Relaxed structures: LaNi2Ge2

In LaNi2Ge2, every Ge atom was replaced by Si, As or Sn. Each began in the structure of LaNi2Ge2, and the atoms and the lattice relaxed within its symmetry.

LaNi2Ge2 (I4/mmm), relaxed in rVV10 (VASP):
{"group": "I4/mmm", "cell": {"a": 4.261, "c": 10.014}, "sites": [["Ge", "4e", 0, 0, 0.3639], ["La", "2a", 0, 0, 0], ["Ni", "4d", 0, 0.5, 0.25]]}

LaNi2Si2 (I4/mmm), relaxed in rVV10 (VASP):
{"group": "I4/mmm", "cell": {"a": 4.152, "c": 9.693}, "sites": [["La", "2a", 0, 0, 0], ["Ni", "4d", 0, 0.5, 0.25], ["Si", "4e", 0, 0, 0.3671]]}

LaNi2Si2 (I4/mmm), relaxed in PBE (CP2K):
{"group": "I4/mmm", "cell": {"a": 4.129, "c": 9.713}, "sites": [["La", "2a", 0, 0, 0], ["Ni", "4d", 0, 0.5, 0.25], ["Si", "4e", 0, 0, 0.367]]}

LaNi2As2 (I4/mmm), relaxed in PBEsol (GPAW):
{"group": "I4/mmm", "cell": {"a": 4.101, "c": 9.971}, "sites": [["As", "4e", 0, 0, 0.3658], ["La", "2a", 0, 0, 0], ["Ni", "4d", 0, 0.5, 0.25]]}

LaNi2As2 (I4/mmm), relaxed in rVV10 (VASP):
{"group": "I4/mmm", "cell": {"a": 4.186, "c": 10.382}, "sites": [["As", "4e", 0, 0, 0.3635], ["La", "2a", 0, 0, 0], ["Ni", "4d", 0, 0.5, 0.25]]}

LaNi2As2 (I4/mmm), relaxed in PBE (CP2K):
{"group": "I4/mmm", "cell": {"a": 4.154, "c": 10.293}, "sites": [["As", "4e", 0, 0, 0.3653], ["La", "2a", 0, 0, 0], ["Ni", "4d", 0, 0.5, 0.25]]}

LaNi2Sn2 (I4/mmm), unstable to distortion according to a learned potential, relaxed in PBEsol (GPAW):
{"group": "I4/mmm", "cell": {"a": 4.428, "c": 10.313}, "sites": [["La", "2a", 0, 0, 0], ["Ni", "4d", 0, 0.5, 0.25], ["Sn", "4e", 0, 0, 0.3613]]}

LaNi2Sn2 (I4/mmm), unstable to distortion according to a learned potential, relaxed in rVV10 (VASP):
{"group": "I4/mmm", "cell": {"a": 4.537, "c": 10.526}, "sites": [["La", "2a", 0, 0, 0], ["Ni", "4d", 0, 0.5, 0.25], ["Sn", "4e", 0, 0, 0.3604]]}

LaNi2Sn2 (I4/mmm), unstable to distortion according to a learned potential, relaxed in PBE (CP2K):
{"group": "I4/mmm", "cell": {"a": 4.526, "c": 10.581}, "sites": [["La", "2a", 0, 0, 0], ["Ni", "4d", 0, 0.5, 0.25], ["Sn", "4e", 0, 0, 0.3617]]}

LaNi2Si2 (I4/mmm), held on the lattice of LaNi2Ge2, relaxed in PBEsol (GPAW):
{"group": "I4/mmm", "cell": {"a": 4.157, "c": 9.791}, "sites": [["La", "2a", 0, 0, 0], ["Ni", "4d", 0, 0.5, 0.25], ["Si", "4e", 0, 0, 0.3638]]}

LaNi2Si2 (I4/mmm), held on the lattice of LaNi2Ge2, relaxed in rVV10 (VASP):
{"group": "I4/mmm", "cell": {"a": 4.261, "c": 10.014}, "sites": [["La", "2a", 0, 0, 0], ["Ni", "4d", 0, 0.5, 0.25], ["Si", "4e", 0, 0, 0.3617]]}

LaNi2Si2 (I4/mmm), held on the lattice of LaNi2Ge2, relaxed in PBE (CP2K):
{"group": "I4/mmm", "cell": {"a": 4.228, "c": 10.015}, "sites": [["La", "2a", 0, 0, 0], ["Ni", "4d", 0, 0.5, 0.25], ["Si", "4e", 0, 0, 0.3623]]}
